Relaxed structures: LaAgZnAs2

Shear strain was applied to LaAgZnAs2 between [1-100] and [0001]. The strain is the decrease of the right angle between them, in hundredths of a radian. Only the atoms relaxed in the strained cells.

LaAgZnAs2 (P3m1), relaxed in PBEsol (GPAW):
{"group": "P3m1", "cell": {"a": 4.289, "c": 6.904}, "sites": [["Ag", "1c", "2/3", "1/3", 0.6378], ["As", "1a", 0, 0, 0.748], ["As", "1c", "2/3", "1/3", 0.2511], ["La", "1b", "1/3", "2/3", 0.9879], ["Zn", "1a", 0, 0, 0.3753]]}

LaAgZnAs2 (P3m1), +1.8% shear strain between [1-100] and [0001], relaxed in PBEsol (GPAW):
{"group": "Cm", "cell": {"a": 7.43, "b": 4.289, "c": 6.904, "beta": 91.03}, "sites": [["Ag", "2a", 0.3249, 0, 0.6376], ["As", "2a", 0.3399, 0, 0.2514], ["As", "2a", 0.4945, 0.5, 0.7479], ["La", "2a", 0.1671, 0.5, 0.988], ["Zn", "2a", 0.0069, 0, 0.3752]]}

LaAgZnAs2 (P3m1), +3.6% shear strain between [1-100] and [0001], relaxed in PBEsol (GPAW):
{"group": "Cm", "cell": {"a": 7.431, "b": 4.289, "c": 6.905, "beta": 92.06}, "sites": [["Ag", "2a", 0.3183, 0, 0.6372], ["As", "2a", 0.3452, 0, 0.2522], ["As", "2a", 0.4904, 0.5, 0.7477], ["La", "2a", 0.1678, 0.5, 0.9881], ["Zn", "2a", 0.0117, 0, 0.3748]]}

LaAgZnAs2 (P3m1), +5.4% shear strain between [1-100] and [0001], relaxed in PBEsol (GPAW):
{"group": "Cm", "cell": {"a": 7.432, "b": 4.289, "c": 6.906, "beta": 93.09}, "sites": [["Ag", "2a", 0.3134, 0, 0.6371], ["As", "2a", 0.3491, 0, 0.2532], ["As", "2a", 0.4874, 0.5, 0.7474], ["La", "2a", 0.1686, 0.5, 0.9882], ["Zn", "2a", 0.0148, 0, 0.3741]]}
